Relaxed structures: Mg2Zn3O5

In Mg2Zn3O5, every Mg atom was replaced by Ca or Cd. Each began in the structure of Mg2Zn3O5, and the atoms and the lattice relaxed within its symmetry.

Mg2Zn3O5 (R-3m), relaxed in r2SCAN (VASP):
{"group": "R-3m", "cell": {"a": 3.005, "c": 36.675}, "sites": [["Mg", "6c", 0, 0, 0.3997], ["O", "3b", 0, 0, 0.5], ["O", "6c", 0, 0, 0.0986], ["O", "6c", 0, 0, 0.2991], ["Zn", "3a", 0, 0, 0], ["Zn", "6c", 0, 0, 0.2005]]}

Mg2Zn3O5 (R-3m), relaxed in PBEsol (VASP):
{"group": "R-3m", "cell": {"a": 3.01, "c": 36.651}, "sites": [["Mg", "6c", 0, 0, 0.3998], ["O", "3b", 0, 0, 0.5], ["O", "6c", 0, 0, 0.0987], ["O", "6c", 0, 0, 0.2992], ["Zn", "3a", 0, 0, 0], ["Zn", "6c", 0, 0, 0.2005]]}

Ca2Zn3O5 (R-3m), relaxed in PBEsol (VASP):
{"group": "R-3m", "cell": {"a": 3.193, "c": 37.807}, "sites": [["Ca", "6c", 0, 0, 0.4011], ["O", "3b", 0, 0, 0.5], ["O", "6c", 0, 0, 0.1046], ["O", "6c", 0, 0, 0.3023], ["Zn", "3a", 0, 0, 0], ["Zn", "6c", 0, 0, 0.1978]]}

Cd2Zn3O5 (R-3m), relaxed in r2SCAN (VASP):
{"group": "R-3m", "cell": {"a": 3.138, "c": 38.977}, "sites": [["Cd", "6c", 0, 0, 0.4013], ["O", "3b", 0, 0, 0.5], ["O", "6c", 0, 0, 0.1059], ["O", "6c", 0, 0, 0.3032], ["Zn", "3a", 0, 0, 0], ["Zn", "6c", 0, 0, 0.1974]]}

Cd2Zn3O5 (R-3m), relaxed in PBEsol (VASP):
{"group": "R-3m", "cell": {"a": 3.131, "c": 38.913}, "sites": [["Cd", "6c", 0, 0, 0.4013], ["O", "3b", 0, 0, 0.5], ["O", "6c", 0, 0, 0.106], ["O", "6c", 0, 0, 0.3033], ["Zn", "3a", 0, 0, 0], ["Zn", "6c", 0, 0, 0.1974]]}

Cd2Zn3O5 (R-3m), held on the lattice of Mg2Zn3O5, relaxed in r2SCAN (VASP):
{"group": "R-3m", "cell": {"a": 3.005, "c": 36.675}, "sites": [["Cd", "6c", 0, 0, 0.4014], ["O", "3b", 0, 0, 0.5], ["O", "6c", 0, 0, 0.1064], ["O", "6c", 0, 0, 0.3035], ["Zn", "3a", 0, 0, 0], ["Zn", "6c", 0, 0, 0.1971]]}

Cd2Zn3O5 (R-3m), held on the lattice of Mg2Zn3O5, relaxed in PBEsol (VASP):
{"group": "R-3m", "cell": {"a": 3.01, "c": 36.651}, "sites": [["Cd", "6c", 0, 0, 0.4014], ["O", "3b", 0, 0, 0.5], ["O", "6c", 0, 0, 0.1065], ["O", "6c", 0, 0, 0.3036], ["Zn", "3a", 0, 0, 0], ["Zn", "6c", 0, 0, 0.1972]]}
